Computed properties of AgTeS (P1)

This crystal was built from AgS2 (Cc) by replacing 50% of the S by Te in an ordered pattern.

Our DFT code relaxed the cell in PBEsol, with our DFT code's soft PAW datasets, plane waves to 420 eV, Gaussian smearing of 0.02 eV. That geometry also served for the hybrid HSE06 (our DFT code). A copy was also relaxed with the machine-learned potential PET-OMat-S.

Computing times, on virtual CPUs of a shared AMD EPYC server
Method | k-points | One run
PBEsol (our DFT code) | 5×5×4 | 3.2 min on 1 CPU
OFR2 (VASP) | 5×5×4 | not given
HSE06 (our DFT code) | 3×3×2 | 1.9 min on 2 CPUs
HSE06 (VASP) | 3×3×2 | not given
PET-OMat-S | n/a | under 1 s on 1 CPU
One run is the wall time to compute the 12-atom cell from scratch, at fixed geometry with those k-points, plus any analysis of its bands, orbitals and charges, which differs between methods.

An atom moved by 0.8 Å as the cell relaxed, so its bonds may not be those that it was built with. The cell's proportions changed by 24% as it relaxed. Spin-orbit coupling is left out of the properties listed below, though the crystal holds Te. The formation energy's elemental references include the S8 molecule.

The crystal is triclinic (P1). Its primitive cell in extended XYZ format, in Å:
12
Lattice="2.7916 -5.8884 -0.2908 3.8643 6.5056 0.2767 -2.8769 0.119 7.3378" pbc="T T T"
S 3.038 -0.849 0.434
S 1.736 2.224 3.888
S 2.241 0.808 1.314
S 1.121 3.689 5.211
Te 3.071 4.838 1.333
Te 0.483 -4.745 4.455
Te 0.653 0.315 5.239
Te 1.844 -2.791 1.555
Ag 2.769 -4.951 -0.092
Ag 2.69 5.269 3.988
Ag 1.446 -2.174 4.398
Ag 3.819 2.359 0.144

Method | Band gap (eV) | Formation energy (eV/atom) | Volume per atom (Å³) | Bulk modulus (GPa)
PBEsol | 0.41 | 0.053 | 24.94 | 35
HSE06 | 1.03 | n/a | n/a | n/a
PET-OMat-S | n/a | 0.040 | 27.44 | 24

In PBEsol the gap is indirect; the conduction edge is mainly Te p and S p. r2SCAN in our DFT code has no result, as its relaxation didn't settle in 14 steps.

At 0 K, PBEsol finds no imaginary vibration at the zone centre. In PBEsol it is unstable against its elements.